Computed properties of Ga4PNSb2 (Amm2)

This crystal was modelled from In4PAsSb2 (Amm2; itself made from InAs by substitution) by replacing As by N, then replacing In by Ga.

r2SCAN: meta-GGA DFT (our DFT code), gave the structure
HSE06: hybrid DFT (our DFT code), relaxed for itself
PBEsol: plane-wave DFT (our DFT code), relaxed for itself

Computing times, on virtual CPUs of a shared AMD EPYC server
Method | k-points | One run
r2SCAN (our DFT code) | 10×6×6 | 1.8 min on 1 CPU
PBEsol (our DFT code) | 10×6×6 | 75 s on 1 CPU
r2SCAN+SOC (our DFT code) | 10×6×6 | 2.2 min on 2 CPUs
SCAN+rVV10 (VASP) | 10×6×6 | not given
HSE06 (our DFT code) | 8×5×5 | 91 s on 4 CPUs
One run is the wall time to compute the 8-atom cell from scratch, at fixed geometry with those k-points, plus any analysis of its bands, orbitals and charges, which differs between methods.

The formation energy's elemental references include orthorhombic P. The hardness isn't simulated, but is estimated as 0.151 times the shear modulus, by Teter's empirical rule. In tests on known covalent crystals, that was typically within 20% of the measured hardness, and at times 50% off. It leaves out the hardening of real samples by alloying, dopants and other defects. HSE06 tends to make a metal's bands too wide and its moments too large, so a GGA is often nearer to measurement.

data_Ga4PNSb2
_symmetry_space_group_name_H-M 'Amm2'
_symmetry_Int_Tables_number 38
_cell_length_a 3.954
_cell_length_b 7.697
_cell_length_c 11.376
_cell_angle_alpha 90
_cell_angle_beta 90
_cell_angle_gamma 90
loop_
_atom_site_label
_atom_site_fract_x
_atom_site_fract_y
_atom_site_fract_z
P1 0.5 0 0.4995
N1 0.5 0 0.9977
Ga1 0.5 0.2801 0.4
Ga2 0 0 0.6109
Ga3 0 0 0.085
Sb1 0 0.2451 0.2535

Property | r2SCAN | HSE06 | PBEsol
Formation energy (eV/atom) | −0.053 | −0.023 | 0.002
Volume per atom (Å³) | 21.64 | 21.66 | 21.37
Bulk modulus (GPa) | n/a | 72 | n/a
Vickers hardness estimate (GPa) | n/a | 3.9 | n/a

It has no band gap in r2SCAN, and the states at the Fermi level are mainly Sb p and Ga p. It has none in HSE06 either.

At 0 K, r2SCAN finds no imaginary vibration at the zone centre.